Relaxed structures: In2Ga2Te3S3

In In2Ga2Te3S3, every S atom was replaced by O or Se. Each began in the structure of In2Ga2Te3S3, and the atoms and the lattice relaxed within its symmetry.

In2Ga2Te3S3 (Cm), relaxed in PBEsol+D3 (SIESTA):
{"group": "Cm", "cell": {"a": 19.983, "b": 3.97, "c": 6.68, "beta": 98.14}, "sites": [["Ga", "2a", 0.1116, 0.5, 0.5335], ["Ga", "2a", 0.3769, 0, 0.0921], ["In", "2a", 0.1643, 0, 0.9832], ["In", "2a", 0.34, 0.5, 0.4953], ["S", "2a", 0.0653, 0, 0.6569], ["S", "2a", 0.2795, 0, 0.2533], ["S", "2a", 0.4289, 0.5, 0.2435], ["Te", "2a", 0.0841, 0.5, 0.1425], ["Te", "2a", 0.2323, 0.5, 0.753], ["Te", "2a", 0.417, 0, 0.7379]]}

In2Ga2Te3O3 (Cm), relaxed in rev-vdW-DF2 (VASP):
{"group": "Cm", "cell": {"a": 22.342, "b": 3.193, "c": 6.477, "beta": 97.64}, "sites": [["Ga", "2a", 0.1084, 0.5, 0.6214], ["Ga", "2a", 0.3839, 0, 0.0595], ["In", "2a", 0.1677, 0, 0.1009], ["In", "2a", 0.3204, 0.5, 0.3694], ["O", "2a", 0.1038, 0, 0.7706], ["O", "2a", 0.3045, 0, 0.1513], ["O", "2a", 0.4052, 0.5, 0.206], ["Te", "2a", 0.0476, 0.5, 0.2511], ["Te", "2a", 0.2365, 0.5, 0.6663], ["Te", "2a", 0.4221, 0, 0.6946]]}

In2Ga2Te3Se3 (Cm), relaxed in rev-vdW-DF2 (VASP):
{"group": "Cm", "cell": {"a": 20.875, "b": 4.101, "c": 6.85, "beta": 96.48}, "sites": [["Ga", "2a", 0.1145, 0.5, 0.5299], ["Ga", "2a", 0.3783, 0, 0.0899], ["In", "2a", 0.1642, 0, 0.9804], ["In", "2a", 0.339, 0.5, 0.5035], ["Se", "2a", 0.0642, 0, 0.6613], ["Se", "2a", 0.2781, 0, 0.2529], ["Se", "2a", 0.4326, 0.5, 0.2461], ["Te", "2a", 0.0894, 0.5, 0.1475], ["Te", "2a", 0.2287, 0.5, 0.7462], ["Te", "2a", 0.4111, 0, 0.7334]]}

In2Ga2Te3Se3 (Cm), relaxed in PBEsol+D3 (SIESTA):
{"group": "Cm", "cell": {"a": 20.401, "b": 4.076, "c": 6.796, "beta": 96.73}, "sites": [["Ga", "2a", 0.1142, 0.5, 0.528], ["Ga", "2a", 0.3783, 0, 0.0904], ["In", "2a", 0.1632, 0, 0.9779], ["In", "2a", 0.3401, 0.5, 0.5044], ["Se", "2a", 0.0617, 0, 0.6579], ["Se", "2a", 0.2767, 0, 0.2574], ["Se", "2a", 0.4349, 0.5, 0.2462], ["Te", "2a", 0.0875, 0.5, 0.1445], ["Te", "2a", 0.23, 0.5, 0.7499], ["Te", "2a", 0.4134, 0, 0.7345]]}

In2Ga2Te3Se3 (Cm), held on the lattice of In2Ga2Te3S3, relaxed in r2SCAN+D3(BJ) (VASP):
{"group": "Cm", "cell": {"a": 20.517, "b": 3.978, "c": 6.673, "beta": 97.49}, "sites": [["Ga", "2a", 0.1218, 0.5, 0.9072], ["Ga", "2a", 0.3861, 0, 0.4749], ["In", "2a", 0.1605, 0, 0.4922], ["In", "2a", 0.336, 0.5, 0.0206], ["Se", "2a", 0.0667, 0, 0.7483], ["Se", "2a", 0.2223, 0.5, 0.7471], ["Se", "2a", 0.4366, 0.5, 0.3438], ["Te", "2a", 0.0864, 0.5, 0.2598], ["Te", "2a", 0.2708, 0, 0.2558], ["Te", "2a", 0.4128, 0, 0.8591]]}

In2Ga2Te3Se3 (Cm), held on the lattice of In2Ga2Te3S3, relaxed in rev-vdW-DF2 (VASP):
{"group": "Cm", "cell": {"a": 20.436, "b": 4.002, "c": 6.729, "beta": 97.76}, "sites": [["Ga", "2a", 0.1141, 0.5, 0.5237], ["Ga", "2a", 0.378, 0, 0.0912], ["In", "2a", 0.1622, 0, 0.9788], ["In", "2a", 0.3408, 0.5, 0.5081], ["Se", "2a", 0.0613, 0, 0.6543], ["Se", "2a", 0.2769, 0, 0.2553], ["Se", "2a", 0.4354, 0.5, 0.2518], ["Te", "2a", 0.0841, 0.5, 0.1383], ["Te", "2a", 0.2306, 0.5, 0.7489], ["Te", "2a", 0.4165, 0, 0.7408]]}
